Relaxed structures: TaWSi4

A uniaxial stress strained TaWSi4 along [100]. Positive strain is tensile. Indices refer to the conventional cell of the ordered crystal (C2/m). On the tetragonal axes of the simpler crystal in which Ta and W aren't told apart, [100] is of the type <101>. The atoms and the rest of the lattice relaxed, so that the only stress is the imposed one.

TaWSi4 (C2/m), -3% uniaxial strain along [100], relaxed in PBE (VASP):
{"group": "C2/m", "cell": {"a": 8.396, "b": 3.284, "c": 6.513, "beta": 111.3}, "sites": [["Si", "4i", 0.1658, 0.5, 0.3273], ["Si", "4i", 0.1665, 0.5, 0.8357], ["Ta", "2c", 0, 0, 0.5], ["W", "2a", 0, 0, 0]]}

TaWSi4 (C2/m), -1.5% uniaxial strain along [100], relaxed in PBE (VASP):
{"group": "C2/m", "cell": {"a": 8.526, "b": 3.271, "c": 6.517, "beta": 111.69}, "sites": [["Si", "4i", 0.1662, 0.5, 0.3282], ["Si", "4i", 0.1666, 0.5, 0.8363], ["Ta", "2c", 0, 0, 0.5], ["W", "2a", 0, 0, 0]]}

TaWSi4 (C2/m), +1.5% uniaxial strain along [100], relaxed in PBE (VASP):
{"group": "C2/m", "cell": {"a": 8.786, "b": 3.244, "c": 6.525, "beta": 112.34}, "sites": [["Si", "4i", 0.1663, 0.5, 0.8371], ["Si", "4i", 0.1667, 0.5, 0.3295], ["Ta", "2c", 0, 0, 0.5], ["W", "2a", 0, 0, 0]]}

TaWSi4 (C2/m), +3% uniaxial strain along [100], relaxed in PBE (VASP):
{"group": "C2/m", "cell": {"a": 8.915, "b": 3.229, "c": 6.534, "beta": 112.62}, "sites": [["Si", "4i", 0.166, 0.5, 0.8374], ["Si", "4i", 0.1667, 0.5, 0.3298], ["Ta", "2c", 0, 0, 0.5], ["W", "2a", 0, 0, 0]]}

TaWSi4 (C2/m), +3% uniaxial strain along [100], other dimensions held, relaxed in PBE (VASP):
{"group": "C2/m", "cell": {"a": 8.915, "b": 3.258, "c": 6.548, "beta": 112.62}, "sites": [["Si", "4i", 0.1657, 0.5, 0.8372], ["Si", "4i", 0.1664, 0.5, 0.3295], ["Ta", "2c", 0, 0, 0.5], ["W", "2a", 0, 0, 0]]}
